Relaxed structures: La4InGe

One point defect at a time was put into La4InGe: La vacancy (next to 2 Ge and 1 In); La interstitial. The perfect cell has 24 atoms. Its lattice was held, and the atoms relaxed.

A neutral La vacancy (next to 2 Ge and 1 In) in La4InGe (P21/m), 24-atom cell, relaxed in r2SCAN:
23
Lattice="-6.0091 7.1329 0.011 -6.0091 -7.1329 0.011 4.3419 0 8.8962" pbc="T T T"
Ge -4.064 -1.367 0.526
Ge -4.064 4.934 0.526
La -5.007 1.783 0.758
La -7.58 -3.595 1.882
La -1.57 0.029 1.871
La -2.823 -3.655 2.133
La -8.833 0.088 2.144
La -5.255 -1.401 3.477
La -5.255 4.968 3.477
In -5.395 -5.35 3.807
In -5.506 1.783 4.055
In -2.227 -1.75 5.033
In -2.227 5.317 5.033
La -2.439 -5.35 5.209
La -2.473 1.783 5.465
La -5.037 -3.472 6.666
La 0.972 -0.095 6.655
La -0.176 -3.709 7.364
La -6.185 0.142 7.375
Ge -2.937 -5.35 8.181
La -2.641 -1.202 8.262
La -2.641 4.768 8.262
Ge -3.649 1.783 8.457

A neutral La vacancy (next to 2 Ge and 1 In) in La4InGe (P21/m), 24-atom cell, relaxed in PBEsol:
23
Lattice="-5.8808 6.96 0.025 -5.8808 -6.96 0.025 4.2282 0 8.7505" pbc="T T T"
Ge -3.999 -1.333 0.537
Ge -3.999 4.813 0.537
La -4.832 1.74 0.722
La -7.402 -3.483 1.881
La -1.521 0.003 1.856
La -2.742 -3.599 2.111
La -8.622 0.119 2.136
La -5.121 -1.417 3.437
La -5.121 4.897 3.437
In -5.295 -5.22 3.753
In -5.406 1.74 3.984
In -2.158 -1.714 4.967
In -2.158 5.194 4.967
La -2.409 -5.22 5.158
La -2.435 1.74 5.368
La 0.897 -0.123 6.529
La -4.984 -3.357 6.554
La -0.202 -3.635 7.259
La -6.083 0.155 7.284
Ge -2.956 -5.22 8.091
La -2.661 -1.242 8.161
La -2.661 4.722 8.161
Ge -3.534 1.74 8.312

A neutral La interstitial in La4InGe (P21/m), 24-atom cell, relaxed in r2SCAN:
25
Lattice="-6.0091 7.1329 0.011 -6.0091 -7.1329 0.011 4.3419 0 8.8962" pbc="T T T"
La -4.934 2.725 0.379
La -4.923 -5.534 0.465
Ge -4.102 -1.991 0.452
Ge -9.757 -1.497 0.467
La -6.572 -0.022 0.688
La -2.635 0.014 2.24
La -2.358 -3.822 2.362
La -2.253 3.457 2.375
La -8.744 0.094 2.945
La -5.493 5.45 3.254
La -5.417 -1.969 3.408
In -5.39 1.719 3.559
In -5.445 -5.355 3.818
In -2.364 -1.838 5.164
In -2.277 5.194 5.331
La -2.251 1.798 5.621
La -2.149 -5.623 5.75
La -5.337 3.808 6.405
La -4.873 0.064 6.63
La -5.237 -3.412 6.714
La 0.467 -0.145 6.738
La -2.532 -2.774 8.321
Ge -3.544 2.36 8.348
Ge 2.374 1.539 8.506
La -2.52 5.517 8.529

A neutral La interstitial in La4InGe (P21/m), 24-atom cell, relaxed in PBEsol:
25
Lattice="-5.8808 6.96 0.025 -5.8808 -6.96 0.025 4.2282 0 8.7505" pbc="T T T"
Ge -3.974 -2.047 0.403
La -4.849 2.695 0.408
La -4.8 -5.389 0.495
Ge -9.485 -1.422 0.511
La -6.507 0.019 0.575
La -2.628 -0.034 2.227
La -2.307 -3.786 2.418
La -2.193 3.326 2.354
La -8.443 0.106 2.986
La -5.347 5.352 3.174
La -5.26 -1.878 3.318
In -5.3 1.659 3.495
In -5.315 -5.222 3.8
In -2.341 -1.793 5.102
In -2.161 5.017 5.296
La -2.266 1.705 5.537
La -2.186 -5.528 5.736
La -5.244 3.759 6.145
La -4.849 0.088 6.507
La -5.125 -3.298 6.633
La 0.396 -0.158 6.659
La -2.486 -2.737 8.18
Ge -3.549 2.427 8.217
Ge 2.267 1.477 8.425
La -2.473 5.423 8.449
